Trigonal CrZnO2 from first principles

CrZnO2 was built from MoZnO2 (R-3m) by replacing Mo by Cr.

How was it computed?
Structure relaxed by r2SCAN in the program VASP. Also run on that structure: RPA@r2SCAN (VASP). Relaxed separately: PBEsol (VASP).

Computing times, on virtual CPUs of a shared AMD EPYC server
Method | k-points | One run
r2SCAN (VASP) | 16×16×16 | not given
PBEsol (VASP) | 16×16×16 | not given
mBEEF (VASP) | 16×16×16 | not given
RPA@r2SCAN (VASP) | n/a | not given
PBEsol+DMFT (w2dynamics) | 18×18×18 | 8 min on 8 CPUs
One run is the wall time to compute the 4-atom cell from scratch, at fixed geometry with those k-points, plus any analysis of its bands, orbitals and charges, which differs between methods. The RPA's time for a cell covers about twenty starts of its program, on the primitive cell and several k-meshes, which count as one run. DMFT's k-points and times are for primitive cells, which can have fewer atoms, and one run covers its bands and all the iterations of its loop.

A machine-learned potential finds that this structure, once disturbed, distorts and gains at least 34 meV per atom. r2SCAN tends to overstate a metal's moments. r2SCAN often misses the gap of magnetic compounds like this one. The RPA's numerical error is about 5 meV per atom in a crystal with a clear gap and 15 in one without (40 in a magnetic metal), or at times three times that, so it doesn't resolve smaller differences. Its formation energies count from magnetic elements whose own energies can be 0.1 to 0.2 eV per atom off. The density of states is a broadened average over interpolated bands, and can be 20% or more from the value at the Fermi level itself. Bulk CrZnO2 was computed with parallel spins. At its relaxed geometry under PBEsol, one antiparallel start ends within 15 meV per magnetic atom, so the true order is left open.

What does the calculation predict?
Method | Formation energy (eV/atom) | Spin moment per atom (μB) | Volume per atom (Å³) | Density of states at E_F (states/eV per atom)
r2SCAN | −1.711 | 0.64 | 11.44 | 0.35
PBEsol | −1.464 | 0.62 | 11.22 | 0.34
RPA@r2SCAN | −1.616 | n/a | n/a | n/a

It has no band gap in r2SCAN, and the states at the Fermi level are mainly Cr d and O p. The machine-learned potential CHGNet 0.3.0 has no result, as it relaxes the parent to another structure. Dynamical mean-field theory (PBEsol+DMFT in w2dynamics; U = 5.7 eV and J = 0.7 eV on Cr d; a static U of 8 eV on O p) describes the paramagnet at 600 K. Such results depend on U and J, and some true Mott insulators stay metals. The paramagnet is a metal whose carriers scatter off the localised d electrons of Cr, so no mass enhancement is given. It has unscreened d moments of up to 2.9 μB.

Where are the atoms?
{"space_group": "R-3m (No. 166, hexagonal axes)", "abc_angstrom": [2.938, 2.938, 18.377], "angles": [90, 90, 120], "sites": [["O", "6c", 0, 0, 0.111], ["Zn", "3a", 0, 0, 0], ["Cr", "3b", 0, 0, 0.5]]}